Relaxed structures: Al3BN3P

In Al3BN3P, every Al atom was replaced by Ga or In. Each began in the structure of Al3BN3P, and the atoms and the lattice relaxed within its symmetry.

Al3BN3P (Cm), unstable to distortion according to a learned potential, relaxed in r2SCAN (VASP) (doubtful: the result may have an error that comes from the set-up or the analysis):
{"group": "Cm", "cell": {"a": 11.586, "b": 3.158, "c": 5.531, "beta": 117.1}, "sites": [["Al", "2a", 0.0095, 0.5, 0.1791], ["Al", "2a", 0.269, 0.5, 0.1274], ["Al", "2a", 0.4666, 0.5, 0.6386], ["B", "2a", 0.2631, 0, 0.5847], ["N", "2a", 0.2062, 0.5, 0.3849], ["N", "2a", 0.4133, 0, 0.7472], ["N", "2a", 0.4491, 0.5, 0.2767], ["P", "2a", 0.1833, 0, 0.8214]]}

Al3BN3P (Cm), unstable to distortion according to a learned potential, relaxed in PBEsol (VASP) (doubtful: the result may have an error that comes from the set-up or the analysis):
{"group": "Cm", "cell": {"a": 11.631, "b": 3.134, "c": 5.54, "beta": 117.17}, "sites": [["Al", "2a", 0.0096, 0.5, 0.1768], ["Al", "2a", 0.2696, 0.5, 0.1294], ["Al", "2a", 0.4666, 0.5, 0.6396], ["B", "2a", 0.2622, 0, 0.5809], ["N", "2a", 0.2076, 0.5, 0.389], ["N", "2a", 0.4121, 0, 0.748], ["N", "2a", 0.4496, 0.5, 0.2777], ["P", "2a", 0.1827, 0, 0.8184]]}

Al3BN3P (Cm), unstable to distortion according to a learned potential, relaxed in mBEEF (VASP) (doubtful: the result may have an error that comes from the set-up or the analysis):
{"group": "Cm", "cell": {"a": 11.562, "b": 3.148, "c": 5.522, "beta": 117.19}, "sites": [["Al", "2a", 0.0089, 0.5, 0.1793], ["Al", "2a", 0.2687, 0.5, 0.1275], ["Al", "2a", 0.467, 0.5, 0.6389], ["B", "2a", 0.2631, 0, 0.5841], ["N", "2a", 0.206, 0.5, 0.3849], ["N", "2a", 0.4135, 0, 0.7472], ["N", "2a", 0.449, 0.5, 0.2769], ["P", "2a", 0.1838, 0, 0.8212]]}

Ga3BN3P (Cm), unstable to distortion according to a learned potential, relaxed in mBEEF (VASP) (doubtful: the result may have an error that comes from the set-up or the analysis):
{"group": "Cm", "cell": {"a": 11.852, "b": 3.195, "c": 5.599, "beta": 117.24}, "sites": [["B", "2a", 0.2617, 0, 0.5817], ["Ga", "2a", 0.0114, 0.5, 0.1857], ["Ga", "2a", 0.2664, 0.5, 0.1232], ["Ga", "2a", 0.4743, 0.5, 0.6473], ["N", "2a", 0.205, 0.5, 0.3909], ["N", "2a", 0.4074, 0, 0.7348], ["N", "2a", 0.4477, 0.5, 0.2734], ["P", "2a", 0.1859, 0, 0.8232]]}

In3BN3P (Cm), unstable to distortion according to a learned potential, relaxed in r2SCAN (VASP) (doubtful: the result may have an error that comes from the set-up or the analysis):
{"group": "Cm", "cell": {"a": 12.693, "b": 3.526, "c": 6.072, "beta": 116.05}, "sites": [["B", "2a", 0.2692, 0, 0.601], ["In", "2a", 0.0227, 0.5, 0.2029], ["In", "2a", 0.2612, 0.5, 0.107], ["In", "2a", 0.4651, 0.5, 0.6396], ["N", "2a", 0.2159, 0.5, 0.4131], ["N", "2a", 0.397, 0, 0.7301], ["N", "2a", 0.4472, 0.5, 0.2664], ["P", "2a", 0.1817, 0, 0.7998]]}

In3BN3P (Cm), unstable to distortion according to a learned potential, relaxed in PBEsol (VASP) (doubtful: the result may have an error that comes from the set-up or the analysis):
{"group": "Cm", "cell": {"a": 12.835, "b": 3.409, "c": 6.096, "beta": 116.7}, "sites": [["B", "2a", 0.267, 0, 0.5908], ["In", "2a", 0.0205, 0.5, 0.1932], ["In", "2a", 0.2629, 0.5, 0.1159], ["In", "2a", 0.4694, 0.5, 0.645], ["N", "2a", 0.2156, 0.5, 0.4165], ["N", "2a", 0.3958, 0, 0.7319], ["N", "2a", 0.4465, 0.5, 0.2718], ["P", "2a", 0.1824, 0, 0.7949]]}

In3BN3P (Cm), unstable to distortion according to a learned potential, relaxed in mBEEF (VASP) (doubtful: the result may have an error that comes from the set-up or the analysis):
{"group": "Cm", "cell": {"a": 12.665, "b": 3.536, "c": 6.089, "beta": 115.71}, "sites": [["B", "2a", 0.2693, 0, 0.6016], ["In", "2a", 0.0238, 0.5, 0.2083], ["In", "2a", 0.2605, 0.5, 0.1072], ["In", "2a", 0.4653, 0.5, 0.6379], ["N", "2a", 0.2154, 0.5, 0.4132], ["N", "2a", 0.3964, 0, 0.7246], ["N", "2a", 0.4467, 0.5, 0.2656], ["P", "2a", 0.1826, 0, 0.8015]]}

Ga3BN3P (Cm), held on the lattice of Al3BN3P, relaxed in r2SCAN (VASP) (doubtful: the result may have an error that comes from the set-up or the analysis):
{"group": "Cm", "cell": {"a": 11.587, "b": 3.157, "c": 5.531, "beta": 117.1}, "sites": [["B", "2a", 0.2605, 0, 0.5819], ["Ga", "2a", 0.0108, 0.5, 0.1738], ["Ga", "2a", 0.2663, 0.5, 0.1252], ["Ga", "2a", 0.4734, 0.5, 0.6446], ["N", "2a", 0.2057, 0.5, 0.3959], ["N", "2a", 0.4084, 0, 0.7409], ["N", "2a", 0.4495, 0.5, 0.2728], ["P", "2a", 0.1853, 0, 0.8249]]}

Ga3BN3P (Cm), held on the lattice of Al3BN3P, relaxed in PBEsol (VASP) (doubtful: the result may have an error that comes from the set-up or the analysis):
{"group": "Cm", "cell": {"a": 11.631, "b": 3.134, "c": 5.54, "beta": 117.17}, "sites": [["B", "2a", 0.2596, 0, 0.5779], ["Ga", "2a", 0.0109, 0.5, 0.1739], ["Ga", "2a", 0.2672, 0.5, 0.1274], ["Ga", "2a", 0.4738, 0.5, 0.6463], ["N", "2a", 0.2061, 0.5, 0.3968], ["N", "2a", 0.4077, 0, 0.7407], ["N", "2a", 0.4497, 0.5, 0.2744], ["P", "2a", 0.1851, 0, 0.8226]]}

Ga3BN3P (Cm), held on the lattice of Al3BN3P, relaxed in mBEEF (VASP) (doubtful: the result may have an error that comes from the set-up or the analysis):
{"group": "Cm", "cell": {"a": 11.563, "b": 3.147, "c": 5.522, "beta": 117.19}, "sites": [["B", "2a", 0.2605, 0, 0.5819], ["Ga", "2a", 0.0085, 0.5, 0.1702], ["Ga", "2a", 0.2665, 0.5, 0.1265], ["Ga", "2a", 0.4736, 0.5, 0.6449], ["N", "2a", 0.2059, 0.5, 0.396], ["N", "2a", 0.4092, 0, 0.7406], ["N", "2a", 0.4498, 0.5, 0.2738], ["P", "2a", 0.1861, 0, 0.8261]]}
